Relaxed structures: SrNb2O6

In SrNb2O6, one O atom in 18 (site 1 of 3) was replaced by N, S or Cl. All runs used one cell of 27 atoms, in which the atoms and the lattice relaxed.

SrNb2O6 (C2/m), relaxed in vdW-DF3-opt1 (Quantum ESPRESSO):
{"group": "C2/m", "cell": {"a": 9.956, "b": 3.864, "c": 7.49, "beta": 114.64}, "sites": [["Nb", "4i", 0.1774, 0, 0.6216], ["O", "4i", 0.0135, 0, 0.6779], ["O", "4i", 0.1727, 0.5, 0.1338], ["O", "4i", 0.1994, 0.5, 0.5654], ["Sr", "2a", 0, 0, 0]]}

N substituting for O (site 1 of 3) in SrNb2O6 (C2/m), 1 in 18, spin-polarized, relaxed in r2SCAN (VASP):
27
Lattice="3.1971 0 -6.8168 5.0526 -5.8188 -0.0062 -5.0526 -5.8188 0.0062" pbc="T T T"
Sr 8.186 -5.819 -6.755
O -0.557 -7.741 -5.888
O 4.54 -5.819 -5.924
O -0.557 -3.897 -5.888
O 1.996 -7.806 -4.635
O 1.996 -3.832 -4.635
O 7.017 -5.819 -4.532
Nb 0.196 -7.765 -4.242
Nb 5.181 -5.819 -4.228
Nb 0.196 -3.873 -4.242
O 4.793 -7.758 -3.904
O -0.185 -5.819 -3.886
O 4.793 -3.88 -3.904
O 3.382 -5.819 -3.005
O -1.572 -7.771 -2.932
O -1.572 -3.867 -2.932
Nb 3.005 -7.771 -2.596
Nb 3.005 -3.867 -2.596
Nb -1.966 -5.819 -2.542
O 1.204 -7.767 -2.207
N -3.824 -5.819 -2.208
O 1.204 -3.87 -2.207
O 3.733 -7.736 -0.939
O 3.733 -3.902 -0.939
O -1.339 -5.819 -0.846
Sr 0.015 -7.783 -0.005
Sr 0.015 -3.855 -0.005

N substituting for O (site 1 of 3) in SrNb2O6 (C2/m), 1 in 18, spin-polarized, relaxed in PBEsol (VASP):
27
Lattice="3.2011 0 -6.7748 5.0326 -5.8042 -0.0186 -5.0326 -5.8042 0.0186" pbc="T T T"
Sr 3.212 -7.763 -6.774
Sr 3.212 -3.845 -6.774
Sr 8.198 -5.804 -6.747
O 4.52 -5.804 -5.892
O -0.549 -7.725 -5.848
O -0.549 -3.884 -5.848
O 2.003 -7.785 -4.602
O 2.003 -3.824 -4.602
O 7.009 -5.804 -4.535
Nb 0.202 -7.746 -4.199
Nb 5.172 -5.804 -4.193
Nb 0.202 -3.862 -4.199
O 4.781 -7.74 -3.884
O -0.179 -5.804 -3.857
O 4.781 -3.869 -3.884
O 3.375 -5.804 -2.989
O -1.561 -7.751 -2.907
O -1.561 -3.857 -2.907
Nb 2.999 -7.75 -2.591
Nb 2.999 -3.858 -2.591
Nb -1.953 -5.804 -2.53
O 1.198 -7.745 -2.187
N -3.806 -5.804 -2.213
O 1.198 -3.863 -2.187
O 3.738 -7.715 -0.937
O 3.738 -3.893 -0.937
O -1.333 -5.804 -0.826

S substituting for O (site 1 of 3) in SrNb2O6 (C2/m), 1 in 18, relaxed in r2SCAN (VASP):
27
Lattice="3.3111 0 -7.1317 5.0784 -5.7724 -0.0793 -5.0784 -5.7724 0.0793" pbc="T T T"
Sr 7.809 -5.772 -6.887
O 4.841 -5.772 -6.212
O -0.638 -7.596 -6.002
O -0.638 -3.949 -6.002
O 2.034 -7.761 -4.918
O 2.034 -3.783 -4.918
O 7.113 -5.772 -4.629
Nb 0.259 -7.689 -4.436
Nb 5.282 -5.772 -4.429
Nb 0.259 -3.855 -4.436
O 4.849 -7.694 -4.147
O 4.849 -3.851 -4.147
O -0.072 -5.772 -3.973
O 3.421 -5.772 -3.234
O -1.527 -7.691 -3.087
O -1.527 -3.854 -3.087
Nb 3.063 -7.726 -2.808
Nb 3.063 -3.818 -2.808
Nb -1.809 -5.772 -2.618
O 1.267 -7.75 -2.419
O 1.267 -3.795 -2.419
S -3.909 -5.772 -1.767
O 3.715 -7.732 -1.117
O -0.909 -5.772 -1.059
O 3.715 -3.813 -1.117
Sr 0.157 -7.759 -0.058
Sr 0.157 -3.786 -0.058

S substituting for O (site 1 of 3) in SrNb2O6 (C2/m), 1 in 18, relaxed in PBEsol (VASP):
27
Lattice="3.3177 0 -7.0828 5.0605 -5.7572 -0.0917 -5.0605 -5.7572 0.0917" pbc="T T T"
Sr 7.808 -5.757 -6.857
O 4.82 -5.757 -6.185
O -0.625 -7.574 -5.96
O -0.625 -3.94 -5.96
O 2.045 -7.741 -4.874
O 2.045 -3.773 -4.874
O 7.104 -5.757 -4.619
Nb 0.268 -7.67 -4.389
Nb 5.272 -5.757 -4.404
Nb 0.268 -3.844 -4.389
O 4.844 -7.675 -4.126
O 4.844 -3.84 -4.126
O -0.064 -5.757 -3.938
O 3.421 -5.757 -3.224
O -1.514 -7.672 -3.061
O -1.514 -3.842 -3.061
Nb 3.06 -7.704 -2.805
Nb 3.06 -3.811 -2.805
Nb -1.799 -5.757 -2.602
O 1.264 -7.725 -2.392
O 1.264 -3.789 -2.392
S -3.897 -5.757 -1.749
O 3.728 -7.708 -1.118
O 3.728 -3.807 -1.118
O -0.913 -5.757 -1.031
Sr 0.148 -7.738 -0.054
Sr 0.148 -3.777 -0.054

S substituting for O (site 1 of 3) in SrNb2O6 (C2/m), 1 in 18, relaxed in vdW-DF3-opt1 (Quantum ESPRESSO):
27
Lattice="3.2893 0 -7.0576 5.0522 -5.7689 -0.0751 -5.0522 -5.7689 0.0751" pbc="T T T"
Sr 7.717 -5.769 -6.829
O 4.848 -5.769 -6.181
O -0.646 -7.568 -5.97
O -0.646 -3.97 -5.97
O 2.041 -7.755 -4.875
O 2.041 -3.783 -4.875
O 7.097 -5.769 -4.578
Nb 0.255 -7.68 -4.4
Nb 5.259 -5.769 -4.38
Nb 0.255 -3.858 -4.4
O 4.82 -7.692 -4.118
O 4.82 -3.846 -4.118
O -0.056 -5.769 -3.919
O 3.4 -5.769 -3.189
O -1.526 -7.684 -3.062
O -1.526 -3.854 -3.062
Nb 3.04 -7.726 -2.78
Nb 3.04 -3.812 -2.78
Nb -1.801 -5.769 -2.578
O 1.238 -7.755 -2.383
O 1.238 -3.783 -2.383
S -3.908 -5.769 -1.744
O 3.694 -7.746 -1.08
O 3.694 -3.792 -1.08
O -0.909 -5.769 -1.003
Sr 0.167 -7.754 -0.043
Sr 0.167 -3.783 -0.043

Cl substituting for O (site 1 of 3) in SrNb2O6 (C2/m), 1 in 18, spin-polarized, relaxed in r2SCAN (VASP):
27
Lattice="3.3227 0 -7.0818 5.0776 -5.8379 -0.088 -5.0776 -5.8379 0.088" pbc="T T T"
Sr 7.839 -5.838 -6.794
O 4.857 -5.838 -6.223
O -0.637 -3.979 -5.961
O 4.441 -1.859 -6.049
O 2.034 -7.848 -4.888
O 2.034 -3.827 -4.888
Nb 5.24 -5.838 -4.451
O 7.087 -5.838 -4.518
Nb 0.262 -7.808 -4.396
Nb 0.262 -3.868 -4.396
O 4.884 -7.763 -4.139
O 4.884 -3.913 -4.139
O -0.055 -5.838 -3.97
O 3.456 -5.838 -3.254
O -1.509 -7.851 -3.068
O -1.509 -3.824 -3.068
Nb 3.076 -7.808 -2.793
Nb 3.076 -3.868 -2.793
Nb -1.657 -5.838 -2.648
O 1.271 -7.82 -2.393
O 1.271 -3.856 -2.393
Cl -3.936 -5.838 -1.7
O 3.735 -7.772 -1.101
O 3.735 -3.904 -1.101
O -1.001 -5.838 -0.969
Sr 0.105 -7.856 -0.074
Sr 0.105 -3.82 -0.074

Cl substituting for O (site 1 of 3) in SrNb2O6 (C2/m), 1 in 18, spin-polarized, relaxed in PBEsol (VASP):
27
Lattice="3.3163 0 -7.0268 5.0465 -5.8325 -0.0974 -5.0465 -5.8325 0.0974" pbc="T T T"
Sr 7.828 -5.832 -6.754
O 4.819 -5.832 -6.19
O 4.417 -9.801 -6.009
O 4.417 -1.863 -6.009
O 2.041 -7.847 -4.846
O 2.041 -3.818 -4.846
O 7.061 -5.832 -4.494
Nb 5.205 -5.832 -4.418
Nb 0.271 -7.807 -4.342
Nb 0.271 -3.858 -4.342
O 4.859 -7.759 -4.103
O 4.859 -3.906 -4.103
O -0.043 -5.832 -3.952
O 3.439 -5.832 -3.233
O -1.515 -7.831 -3.03
O -1.515 -3.834 -3.03
Nb 3.072 -7.8 -2.783
Nb 3.072 -3.865 -2.783
Nb -1.63 -5.832 -2.654
O 1.261 -7.804 -2.369
O 1.261 -3.861 -2.369
Cl -3.889 -5.832 -1.698
O 3.738 -7.761 -1.091
O 3.738 -3.904 -1.091
O -1.012 -5.832 -0.957
Sr 0.092 -7.847 -0.073
Sr 0.092 -3.818 -0.073
